Relaxed structures: PbNbO3

In PbNbO3, a fraction x of the Pb atoms was replaced by Sr. Every composition used one cell of 10 atoms with 2 of these sites, and the atoms and the lattice relaxed.

PbNbO3 (Pm-3m), relaxed in LDA (SIESTA):
{"group": "Pm-3m", "cell": {"a": 4.013}, "sites": [["Nb", "1b", 0.5, 0.5, 0.5], ["O", "3c", 0, 0.5, 0.5], ["Pb", "1a", 0, 0, 0]]}

SrPbNb2O6 (Fm-3m), relaxed in PBEsol (our DFT code):
{"group": "Fm-3m", "cell": {"a": 8.057}, "sites": [["Nb", "8c", 0.25, 0.25, 0.25], ["O", "24d", 0, 0.25, 0.25], ["Pb", "4b", 0, 0, 0.5], ["Sr", "4a", 0, 0, 0]]}

SrPbNb2O6 (Fm-3m), relaxed in r2SCAN+rVV10 (our DFT code):
{"group": "Fm-3m", "cell": {"a": 8.075}, "sites": [["Nb", "8c", 0.25, 0.25, 0.25], ["O", "24d", 0, 0.25, 0.25], ["Pb", "4b", 0, 0, 0.5], ["Sr", "4a", 0, 0, 0]]}

SrPbNb2O6 (Fm-3m), relaxed in LDA (SIESTA):
{"group": "Fm-3m", "cell": {"a": 8.003}, "sites": [["Nb", "8c", 0.25, 0.25, 0.25], ["O", "24d", 0, 0.25, 0.25], ["Pb", "4b", 0, 0, 0.5], ["Sr", "4a", 0, 0, 0]]}

SrNbO3 (Pm-3m), relaxed in r2SCAN+rVV10 (our DFT code):
{"group": "Pm-3m", "cell": {"a": 4.027}, "sites": [["Nb", "1b", 0.5, 0.5, 0.5], ["O", "3c", 0, 0.5, 0.5], ["Sr", "1a", 0, 0, 0]]}
